Relaxed structures: IrNiCu2Al4

One point defect at a time was put into IrNiCu2Al4: Ni vacancy; Ir-on-Cu antisite; Ir vacancy. The perfect cell has 32 atoms. Its lattice was held, and the atoms relaxed.

IrNiCu2Al4 (Cmm2), relaxed in r2SCAN:
{"group": "Cmm2", "cell": {"a": 5.145, "b": 7.823, "c": 5.145}, "sites": [["Al", "2a", 0, 0, 0.1874], ["Al", "2b", 0, 0.5, 0.8089], ["Al", "4c", 0.25, 0.25, 0.505], ["Cu", "4c", 0.25, 0.25, 0.9941], ["Ir", "2b", 0, 0.5, 0.3043], ["Ni", "2a", 0, 0, 0.7011]]}

IrNiCu2Al4 (Cmm2), relaxed in PBEsol:
{"group": "Cmm2", "cell": {"a": 5.145, "b": 7.801, "c": 5.142}, "sites": [["Al", "2a", 0, 0, 0.1865], ["Al", "2b", 0, 0.5, 0.8091], ["Al", "4c", 0.25, 0.25, 0.5052], ["Cu", "4c", 0.25, 0.25, 0.9946], ["Ir", "2b", 0, 0.5, 0.3036], ["Ni", "2a", 0, 0, 0.7012]]}

IrNiCu2Al4 (Cmm2), relaxed in r2SCAN+rVV10:
{"group": "Cmm2", "cell": {"a": 5.133, "b": 7.804, "c": 5.134}, "sites": [["Al", "2a", 0, 0, 0.1874], ["Al", "2b", 0, 0.5, 0.8087], ["Al", "4c", 0.25, 0.25, 0.5051], ["Cu", "4c", 0.25, 0.25, 0.9942], ["Ir", "2b", 0, 0.5, 0.3039], ["Ni", "2a", 0, 0, 0.7012]]}

A neutral Ni vacancy in IrNiCu2Al4 (Cmm2), 32-atom cell, relaxed in r2SCAN:
{"group": "Fmm2", "cell": {"a": 10.289, "b": 15.647, "c": 10.29}, "sites": [["Al", "4a", 0, 0, 0.0841], ["Al", "4a", 0, 0, 0.5922], ["Al", "8b", 0.25, 0.25, 0.0966], ["Al", "8c", 0, 0.248, 0.904], ["Al", "8d", 0.2456, 0, 0.4048], ["Al", "16e", 0.1249, 0.1245, 0.7528], ["Al", "16e", 0.1254, 0.1254, 0.2529], ["Cu", "16e", 0.124, 0.1263, 0.4977], ["Cu", "16e", 0.1267, 0.1258, 0.9968], ["Ir", "8c", 0, 0.2478, 0.152], ["Ir", "8d", 0.2481, 0, 0.1531], ["Ni", "4a", 0, 0, 0.3488], ["Ni", "8b", 0.25, 0.25, 0.3513]]}

A neutral Ni vacancy in IrNiCu2Al4 (Cmm2), 32-atom cell, relaxed in PBEsol:
{"group": "Fmm2", "cell": {"a": 10.29, "b": 15.603, "c": 10.283}, "sites": [["Al", "4a", 0, 0, 0.4084], ["Al", "4a", 0, 0, 0.9189], ["Al", "8b", 0.25, 0.25, 0.4035], ["Al", "8c", 0, 0.2483, 0.096], ["Al", "8d", 0.2462, 0, 0.5952], ["Al", "16e", 0.1249, 0.1243, 0.2467], ["Al", "16e", 0.1252, 0.1253, 0.7472], ["Cu", "16e", 0.1241, 0.1262, 0.5021], ["Cu", "16e", 0.1269, 0.1262, 0.0028], ["Ir", "8c", 0, 0.2482, 0.8484], ["Ir", "8d", 0.2481, 0, 0.8474], ["Ni", "4a", 0, 0, 0.651], ["Ni", "8b", 0.25, 0.25, 0.1483]]}

A neutral Ni vacancy in IrNiCu2Al4 (Cmm2), 32-atom cell, relaxed in r2SCAN+rVV10:
{"group": "Fmm2", "cell": {"a": 10.267, "b": 15.609, "c": 10.267}, "sites": [["Al", "4a", 0, 0, 0.0833], ["Al", "4a", 0, 0, 0.5923], ["Al", "8b", 0.25, 0.25, 0.0966], ["Al", "8c", 0, 0.2481, 0.9039], ["Al", "8d", 0.2459, 0, 0.4047], ["Al", "16e", 0.1248, 0.1244, 0.7529], ["Al", "16e", 0.1253, 0.1254, 0.253], ["Cu", "16e", 0.1241, 0.1262, 0.4978], ["Cu", "16e", 0.1267, 0.1259, 0.9969], ["Ir", "8c", 0, 0.2479, 0.1519], ["Ir", "8d", 0.2479, 0, 0.1529], ["Ni", "4a", 0, 0, 0.3487], ["Ni", "8b", 0.25, 0.25, 0.3514]]}

A neutral Ir-on-Cu antisite in IrNiCu2Al4 (Cmm2), 32-atom cell, relaxed in r2SCAN:
32
Lattice="-5.1447 0 -5.1448 5.1447 0 -5.1448 0 -7.8234 5.1448" pbc="T T T"
Ni -0.057 -0.053 -8.66
Ir -0.101 -3.869 -6.798
Ir -2.472 -0.042 -6.798
Ir 2.565 -0.003 -6.736
Al 0.025 -0.019 -6.077
Ir 1.286 -5.868 -5.08
Cu -1.286 -1.956 -5.092
Cu 1.29 -1.971 -5.123
Cu -3.862 -1.941 -5.123
Al 0.026 -3.932 -4.192
Al 2.557 -0.004 -4.195
Ni -2.57 -3.908 -3.564
Ni -0.002 -0.004 -3.564
Ni 2.629 -3.859 -3.515
Al -1.283 -5.85 -2.626
Al 1.286 -5.868 -2.605
Al -3.848 -1.973 -2.597
Al -1.286 -1.956 -2.594
Al 3.858 -1.956 -2.636
Al 1.275 -1.939 -2.597
Al -3.858 -5.868 -2.532
Ir 0.007 -3.909 -1.591
Al -2.587 -3.953 -0.927
Al 2.547 -3.893 -0.932
Cu -1.214 -5.893 0.008
Cu 1.286 -5.868 0.047
Cu 3.787 -5.842 0.008
Cu -1.286 -1.956 -0.006
Al 0.015 -3.907 0.95
Al -2.598 -7.803 0.952
Al -1.289 -5.885 2.518
Al 0.015 -7.782 4.217

A neutral Ir-on-Cu antisite in IrNiCu2Al4 (Cmm2), 32-atom cell, relaxed in PBEsol:
32
Lattice="-5.1449 0 -5.1417 5.1449 0 -5.1417 0 -7.8015 5.1417" pbc="T T T"
Ni -0.057 -0.05 -8.657
Ir -0.099 -3.861 -6.789
Ir -2.474 -0.04 -6.789
Ir 2.565 -0.004 -6.727
Al 0.024 -0.018 -6.07
Ir 1.286 -5.851 -5.079
Cu -1.286 -1.95 -5.094
Cu 1.289 -1.964 -5.123
Cu -3.862 -1.936 -5.123
Al 0.024 -3.919 -4.19
Al 2.558 -0.003 -4.192
Ni -2.573 -3.896 -3.564
Ni 0 -0.004 -3.564
Ni 2.629 -3.851 -3.516
Al 1.286 -5.851 -2.604
Al -1.283 -5.832 -2.625
Al -3.848 -1.967 -2.596
Al -1.286 -1.95 -2.594
Al 3.859 -1.95 -2.635
Al 1.276 -1.934 -2.596
Al -3.859 -5.851 -2.531
Ir 0.007 -3.897 -1.585
Al -2.585 -3.94 -0.922
Al 2.548 -3.883 -0.928
Cu -1.217 -5.877 0.006
Cu 1.286 -5.851 0.043
Cu 3.789 -5.826 0.006
Cu -1.286 -1.95 -0.008
Al 0.015 -3.897 0.95
Al -2.597 -7.783 0.952
Al -1.289 -5.87 2.517
Al 0.012 -7.763 4.219

A neutral Ir-on-Cu antisite in IrNiCu2Al4 (Cmm2), 32-atom cell, relaxed in r2SCAN+rVV10:
32
Lattice="-5.1333 0 -5.1336 5.1333 0 -5.1336 0 -7.8043 5.1336" pbc="T T T"
Ni -0.055 -0.052 -8.643
Ir -0.099 -3.86 -6.78
Ir -2.468 -0.042 -6.78
Ir 2.56 -0.003 -6.719
Al 0.025 -0.019 -6.063
Ir 1.283 -5.853 -5.068
Cu -1.283 -1.951 -5.082
Cu 1.287 -1.966 -5.112
Cu -3.853 -1.936 -5.112
Al 0.024 -3.921 -4.182
Al 2.552 -0.004 -4.185
Ni -2.565 -3.898 -3.557
Ni -0.002 -0.004 -3.557
Ni 2.622 -3.85 -3.509
Al 1.283 -5.853 -2.598
Al -1.28 -5.837 -2.622
Al -3.839 -1.968 -2.592
Al -1.283 -1.951 -2.589
Al 3.85 -1.951 -2.631
Al 1.273 -1.935 -2.592
Al -3.85 -5.853 -2.528
Ir 0.007 -3.899 -1.586
Al -2.581 -3.942 -0.926
Al 2.542 -3.883 -0.93
Cu -1.212 -5.879 0.007
Cu 1.283 -5.853 0.047
Cu 3.778 -5.828 0.007
Cu -1.283 -1.951 -0.006
Al 0.015 -3.898 0.949
Al -2.591 -7.785 0.952
Al -1.286 -5.87 2.511
Al 0.014 -7.764 4.208

A neutral Ir vacancy in IrNiCu2Al4 (Cmm2), 32-atom cell, relaxed in r2SCAN:
{"group": "Fmm2", "cell": {"a": 10.289, "b": 15.647, "c": 10.29}, "sites": [["Al", "4a", 0, 0, 0.1533], ["Al", "4a", 0, 0, 0.6659], ["Al", "8b", 0.25, 0.25, 0.1546], ["Al", "8c", 0, 0.2479, 0.8418], ["Al", "8d", 0.2466, 0, 0.3449], ["Al", "16e", 0.1234, 0.1201, 0.9983], ["Al", "16e", 0.1255, 0.1247, 0.5033], ["Cu", "16e", 0.1238, 0.1258, 0.2459], ["Cu", "16e", 0.1265, 0.1238, 0.7494], ["Ir", "4a", 0, 0, 0.4046], ["Ir", "8b", 0.25, 0.25, 0.4053], ["Ni", "8c", 0, 0.2483, 0.597], ["Ni", "8d", 0.2481, 0, 0.5999]]}

A neutral Ir vacancy in IrNiCu2Al4 (Cmm2), 32-atom cell, relaxed in PBEsol:
{"group": "Fmm2", "cell": {"a": 10.29, "b": 15.603, "c": 10.283}, "sites": [["Al", "4a", 0, 0, 0.3461], ["Al", "4a", 0, 0, 0.8318], ["Al", "8b", 0.25, 0.25, 0.3458], ["Al", "8c", 0, 0.2482, 0.6585], ["Al", "8d", 0.2466, 0, 0.1557], ["Al", "16e", 0.1232, 0.1196, 0.502], ["Al", "16e", 0.1254, 0.1247, 0.9965], ["Cu", "16e", 0.1238, 0.1258, 0.2539], ["Cu", "16e", 0.1268, 0.1243, 0.7506], ["Ir", "4a", 0, 0, 0.0956], ["Ir", "8b", 0.25, 0.25, 0.0954], ["Ni", "8c", 0, 0.2486, 0.9028], ["Ni", "8d", 0.2477, 0, 0.8998]]}

A neutral Ir vacancy in IrNiCu2Al4 (Cmm2), 32-atom cell, relaxed in r2SCAN+rVV10:
{"group": "Fmm2", "cell": {"a": 10.267, "b": 15.609, "c": 10.267}, "sites": [["Al", "4a", 0, 0, 0.1531], ["Al", "4a", 0, 0, 0.6665], ["Al", "8b", 0.25, 0.25, 0.1544], ["Al", "8c", 0, 0.2481, 0.8418], ["Al", "8d", 0.2469, 0, 0.3449], ["Al", "16e", 0.1234, 0.12, 0.9982], ["Al", "16e", 0.1255, 0.1246, 0.5034], ["Cu", "16e", 0.1239, 0.1257, 0.2459], ["Cu", "16e", 0.1265, 0.124, 0.7494], ["Ir", "4a", 0, 0, 0.4045], ["Ir", "8b", 0.25, 0.25, 0.4051], ["Ni", "8c", 0, 0.2484, 0.597], ["Ni", "8d", 0.2478, 0, 0.6001]]}
